Fe2Ni2In (R-3m)

Fe2Ni2In was derived from Fe2Co2Al (R-3m) by replacing Co by Ni, then replacing Al by In.

Method
r2SCAN: meta-GGA DFT (our DFT code), gave the structure
HSE12s: hybrid DFT (our DFT code), relaxed for itself
PBEsol: plane-wave DFT (our DFT code), relaxed for itself

Computing times, on virtual CPUs of a shared AMD EPYC server
Method | k-points | One run
r2SCAN (our DFT code) | 12×12×12 | 2.5 min on 1 CPU
PBEsol (our DFT code) | 12×12×12 | 80 s on 1 CPU
r2SCAN (our DFT code, second run) | 12×12×12 | 82 s on 1 CPU
HSE12s (our DFT code) | 10×10×10 | 1.9 min on 16 CPUs
RPA@PBEsol (VASP) | n/a | not given
PBEsol+DMFT (w2dynamics) | 14×14×14 | not given
One run is the wall time to compute the 5-atom cell from scratch, at fixed geometry with those k-points, plus any analysis of its bands, orbitals and charges, which differs between methods. The RPA's time for a cell covers about twenty starts of its program, on the primitive cell and several k-meshes, which count as one run. DMFT's k-points and times are for primitive cells, which can have fewer atoms, and one run covers its bands and all the iterations of its loop.

r2SCAN tends to overstate a metal's moments. HSE12s tends to make a metal's bands too wide and its moments too large, so a GGA is often nearer to measurement. HSE12s is a refit of the screened hybrid HSE06, with more exact exchange of half the range. Bulk Fe2Ni2In was computed with parallel spins. At its relaxed geometry under PBEsol, the lower of two antiparallel starts ends about 25 meV per magnetic atom higher, and no other order was tried.

Structure
The crystal is trigonal (R-3m). Its primitive cell in JSON:
{"lattice_angstrom": [[2.0582, 1.1883, 4.4298], [-2.0582, 1.1883, 4.4298], [0.0, -2.3766, 4.4298]], "species": ["In", "Fe", "Fe", "Ni", "Ni"], "fractional": [[0.0, 0.0, 0.0], [0.2043, 0.2043, 0.2043], [0.7957, 0.7957, 0.7957], [0.4088, 0.4088, 0.4088], [0.5912, 0.5912, 0.5912]]}

Stability
At 0 K, r2SCAN finds no imaginary vibration at the zone centre, though the machine-learned potential SevenNet-0 finds it unstable, with imaginary vibration in a supercell of 40 atoms (down to 39i cm⁻¹). The RPA's numerical error is about 5 meV per atom in a crystal with a clear gap and 15 in one without (40 in a magnetic metal), or at times three times that, so it doesn't resolve smaller differences. Its formation energies count from magnetic elements whose own energies can be 0.1 to 0.2 eV per atom off. In RPA@PBEsol (VASP), at the r2SCAN geometry and so with some strain energy, this crystal's formation energy from the elements is 0.008 eV/atom.

Properties
Property | r2SCAN | HSE12s | PBEsol
Formation energy (eV/atom) | 0.020 | n/a | 0.066
Spin moment per atom (μB) | 1.36 | 1.78 | 1.20
Volume per atom (Å³) | 13.00 | n/a | 12.57
Bulk modulus (GPa) | n/a | n/a | 168

It has no band gap in r2SCAN, and the states at the Fermi level are mainly Ni d and Fe d. It has none in HSE12s either. Dynamical mean-field theory (PBEsol+DMFT in w2dynamics; U = 6.6 eV and J = 0.82 eV on Fe d; U = 8.5 eV and J = 0.93 eV on Ni d) describes the paramagnet at 600 K. Such results depend on U and J. The paramagnet is a bad metal, in which d electrons of Fe scatter too strongly to form quasiparticles, so it has no mass enhancement. It has unscreened d moments of up to 2.4 μB.